Crystal record: K3Ta2SbO9 (P-3m1)

This crystal was built from K3Ta2BiO9 (P-3m1) by replacing Bi by Sb.

How was it computed?
The geometry is from r2SCAN (our DFT code, 500 eV cutoff) under symmetry constraints. Single-point runs followed with G0W0@HSE06 (VASP).

Computing times, on virtual CPUs of a shared AMD EPYC server
Method | k-points | One run
r2SCAN (our DFT code) | 5×5×4 | 38 s on 1 CPU
r2SCAN+D3(BJ)-ATM (our DFT code) | 5×5×4 | 15 s on 1 CPU
MVS (VASP) | 5×5×4 | not given
HSE06 (VASP) | 3×3×2 | not given
DSH+SOC (our DFT code) | 3×3×2 | 4.2 min on 2 CPUs
G0W0@HSE06 (VASP) | 3×3×2 | not given
evGW0@PBEsol (VASP) | 3×3×2 | not given
One run is the wall time to compute the 15-atom cell from scratch, at fixed geometry with those k-points, plus any analysis of its bands, orbitals and charges, which differs between methods. One run of DSH+SOC (our DFT code) leaves out the run for its permittivity.

The G0W0@HSE06 gap is rough, as its basis and k-mesh aren't fully converged. Spin-orbit coupling is left out of the properties listed below, though the crystal holds Sb. A static permittivity above about 25 can be sensitive to the pseudopotential for Ta. Programs then differ by 10 to 40%, and two that agree can share an error.

Where are the atoms?
The crystal is trigonal (P-3m1). Its primitive cell in POSCAR format:
K3Ta2SbO9
1.0
-5.6275 0 0
2.8138 -4.8736 0
0 0 6.8913
O K Ta Sb
9 3 2 1
Direct
0.5 0 0
0 0.5 0
0.5 0.5 0
0.1664 0.8336 0.6667
0.8336 0.1664 0.3333
0.1664 0.3327 0.6667
0.8336 0.6673 0.3333
0.6673 0.8336 0.6667
0.3327 0.1664 0.3333
0 0 0
0.3333 0.6667 0.3331
0.6667 0.3333 0.6669
0.3333 0.6667 0.8323
0.6667 0.3333 0.1677
0 0 0.5

What does the calculation predict?
Property | Method and value
Band gap (eV) | r2SCAN gives 3.59, G0W0@HSE06 gives 5.08
Formation energy (eV/atom) | r2SCAN gives −2.540
Volume per atom (Å³) | r2SCAN gives 12.60
Mean static permittivity | r2SCAN gives 33.1

In r2SCAN the gap is indirect; the valence edge is mainly O p; the conduction edge is mainly Ta d. In VASP, PBEsol gives a mean static permittivity of 30.4 (while in our DFT code it gives 33.2). The self-consistent evGW0@PBEsol in the program VASP gives a band gap of 5.01 eV.

What is known of its stability?
At 0 K, r2SCAN finds no imaginary vibration at the zone centre.